Relaxed structures from a DFT study of GaAs (F-43m) with Ge on 1.56% of the As sites (3.4×10²⁰ cm⁻³); periodic array of neutral dopants, at the undoped r2SCAN lattice

They can include metastable forms, forms that only their symmetry keeps from distorting, and reference structures, such as a clean host or a free molecule. Many lattices were held, and may come from another functional.

A doped cell (63 As, 64 Ga and 1 Ge atoms), relaxed in r2SCAN on the undoped crystal's lattice:
128
Lattice="0 11.336 11.336 11.336 0 11.336 11.336 11.336 0" pbc="T T T"
Ga 5.67 5.666 0.002
Ga 11.337 11.335 0.012
As 1.418 1.428 1.416
As 4.249 4.251 1.417
As 7.085 7.087 1.417
As 9.908 9.918 1.416
Ga 5.664 2.832 2.836
Ga 2.835 5.669 2.841
Ga 8.504 5.672 2.836
Ga 5.667 8.501 2.841
Ga 11.337 8.514 2.833
Ga 14.158 11.335 2.833
Ga 8.529 11.363 2.861
Ga 11.309 14.143 2.861
As 1.418 4.252 4.24
As 7.084 9.918 4.24
As 4.245 1.417 4.251
As 7.085 4.251 4.251
As 4.251 7.085 4.252
As 9.919 7.091 4.251
As 12.754 9.918 4.262
Ge 9.919 12.753 4.251
Ga 11.309 11.363 5.641
Ga 8.529 14.143 5.641
Ga 5.664 0.002 5.666
Ga 8.501 2.835 5.669
Ga 5.667 5.669 5.67
Ga 11.334 5.672 5.666
Ga 2.835 8.501 5.67
Ga 8.501 8.514 5.669
Ga 5.68 11.335 5.669
Ga 14.158 14.171 5.669
Ga 11.337 16.992 5.669
As 7.085 1.417 7.085
As 4.25 4.249 7.083
As 9.919 4.251 7.085
As 1.415 7.084 7.083
As 7.087 7.086 7.083
As 12.753 7.087 7.085
As 4.252 9.921 7.083
As 9.93 9.918 7.086
As 15.585 9.919 7.085
As 12.754 12.742 7.086
As 7.084 12.764 7.086
As 9.908 15.588 7.086
Ga 8.504 0.002 8.506
Ga 5.667 2.836 8.503
Ga 11.334 2.832 8.506
Ga 2.833 5.667 8.501
Ga 8.5 5.669 8.503
Ga 14.168 5.666 8.5
Ga 0.002 8.501 8.503
Ga 5.669 8.503 8.501
Ga 11.329 8.501 8.503
Ga 17.006 8.504 8.5
Ga 2.835 11.334 8.503
Ga 8.501 11.335 8.49
Ga 14.171 11.343 8.503
Ga 5.667 14.163 8.503
Ga 11.337 14.171 8.49
Ga 8.509 17.005 8.503
As 9.919 1.417 9.925
As 7.087 4.249 9.92
As 12.753 4.251 9.921
As 4.251 7.085 9.919
As 9.918 7.085 9.919
As 15.587 7.085 9.919
As 1.415 9.921 9.92
As 7.087 9.921 9.918
As 12.753 9.919 9.917
As 18.421 9.919 9.921
As 4.251 12.752 9.919
As 9.919 12.753 9.913
As 15.587 12.754 9.919
As 7.085 15.587 9.917
As 12.751 15.585 9.918
As 9.92 18.421 9.919
Ga 5.669 5.667 11.337
Ga 11.329 5.669 11.335
Ga 2.833 8.503 11.337
Ga 8.5 8.501 11.335
Ga 14.168 8.504 11.338
Ga 5.667 11.334 11.335
Ga 11.334 11.337 11.332
Ga 17.003 11.343 11.335
Ga 2.835 14.163 11.335
Ga 8.504 14.168 11.332
Ga 14.171 14.172 11.335
Ga 19.837 14.171 11.348
Ga 11.338 17.005 11.335
Ga 8.509 19.837 11.335
As 9.93 4.252 12.752
As 7.087 7.084 12.755
As 12.753 7.083 12.753
As 4.25 9.921 12.755
As 9.919 9.919 12.753
As 15.589 9.919 12.753
As 18.42 12.742 12.752
As 7.085 12.753 12.753
As 12.753 12.753 12.753
As 9.919 15.587 12.753
As 15.588 15.585 12.755
As 12.751 18.422 12.755
Ga 5.667 8.501 14.168
Ga 11.334 8.498 14.171
Ga 8.501 11.335 14.169
Ga 14.174 11.337 14.171
Ga 11.337 14.171 14.169
Ga 17.016 14.171 14.169
Ga 14.171 17.005 14.168
Ga 19.837 16.992 14.169
As 9.919 7.079 15.587
As 7.085 9.919 15.587
As 12.753 9.919 15.587
As 9.919 12.753 15.587
As 15.593 12.753 15.587
As 12.753 15.587 15.587
As 18.42 15.588 15.598
As 15.587 18.421 15.586
Ga 8.503 8.498 17.002
Ga 11.337 11.335 17.005
Ga 14.174 14.168 17.002
Ga 17.003 17.005 16.997
Ga 14.171 19.837 16.997
As 9.919 9.919 18.421
As 12.753 12.753 18.421
As 15.589 15.587 18.421
As 18.421 18.419 18.421
